Relaxed structures: V2TiMoS8

The amount of P in V2TiMoS8 was varied, by putting it in place of one S atom (next to 2 Mo and 1 V) in cells of 24 and 12 atoms. In each cell the atoms and the lattice relaxed.

P substituting for S (next to 2 Mo and 1 V) in V2TiMoS8 (Pmm2), 6.25% P, spin-polarized, relaxed in r2SCAN+D3(BJ):
24
Lattice="-6.4324 0 0 3.2162 -0.0202 5.6019 0 11.8131 -0.042" pbc="T T T"
Mo -4.809 0.034 0.942
Mo -1.623 0.034 0.942
S -4.834 4.379 0.877
S -1.598 4.379 0.877
S -4.82 7.394 0.874
S -1.613 7.394 0.874
Ti -3.216 5.881 1.803
Ti 0 5.907 1.801
S -3.216 1.522 1.912
P 0 1.487 1.899
S -3.216 10.322 1.872
S 0 10.337 1.861
V -3.216 0.007 3.746
S -3.216 4.405 3.739
S 0 4.41 3.727
S -3.216 7.329 3.749
V 0 -0.009 3.762
S 0 7.337 3.755
S -1.602 1.475 4.641
S 1.602 1.475 4.641
S -1.62 10.33 4.6
S 1.62 10.33 4.6
V -1.609 5.864 4.655
V 1.609 5.864 4.655

P substituting for S (next to 2 Mo and 1 V) in V2TiMoS8 (Pmm2), 6.25% P, spin-polarized, relaxed in rVV10:
24
Lattice="-6.5156 0 0 3.2578 0.0003 5.6725 0 11.9117 0.0011" pbc="T T T"
Mo -4.873 0.028 0.927
Mo -1.643 0.028 0.927
S -4.896 4.42 0.93
S -1.619 4.42 0.93
S -4.882 7.466 0.918
S -1.634 7.466 0.918
S -3.258 1.544 1.929
P 0 1.508 1.909
Ti -3.258 5.937 1.873
Ti 0 5.967 1.873
S -3.258 10.402 1.932
S 0 10.423 1.915
V -3.258 0.013 3.773
V 0 0.013 3.796
S -3.258 4.451 3.832
S 0 4.458 3.826
S -3.258 7.42 3.832
S 0 7.43 3.837
S -1.627 1.508 4.675
S 1.627 1.508 4.675
V -1.629 5.935 4.749
V 1.629 5.935 4.749
S -1.641 10.422 4.678
S 1.641 10.422 4.678

P substituting for S (next to 2 Mo and 1 V) in V2TiMoS8 (Pmm2), 12.5% P, spin-polarized, relaxed in r2SCAN+D3(BJ):
12
Lattice="-3.2761 0 0 0 0.4519 -5.6795 0 -11.2736 0.958" pbc="T T T"
S -1.638 -6.739 -4.644
S -1.638 -3.817 -4.565
Ti 0 -5.335 -3.677
Mo -1.638 -10.689 -3.457
S 0 -0.957 -3.523
P 0 -9.366 -2.29
S 0 -7.184 -1.913
S 0 -4.274 -1.597
V -1.638 -5.762 -0.774
S -1.638 -1.309 -0.719
V 0 -11.043 -0.552
S -1.638 -9.729 0.34

P substituting for S (next to 2 Mo and 1 V) in V2TiMoS8 (Pmm2), 12.5% P, spin-polarized, relaxed in rVV10:
12
Lattice="-3.3178 0 0 0 0.5394 -5.7543 0 -11.4752 1.1283" pbc="T T T"
S -1.659 -6.752 -4.64
S -1.659 -3.796 -4.517
Ti 0 -5.353 -3.638
S 0 -0.94 -3.603
Mo -1.659 -10.844 -3.364
P 0 -9.512 -2.168
S 0 -7.25 -1.837
S 0 -4.317 -1.505
S -1.659 -1.343 -0.769
V -1.659 -5.826 -0.685
V 0 -11.239 -0.418
S -1.659 -9.917 0.516
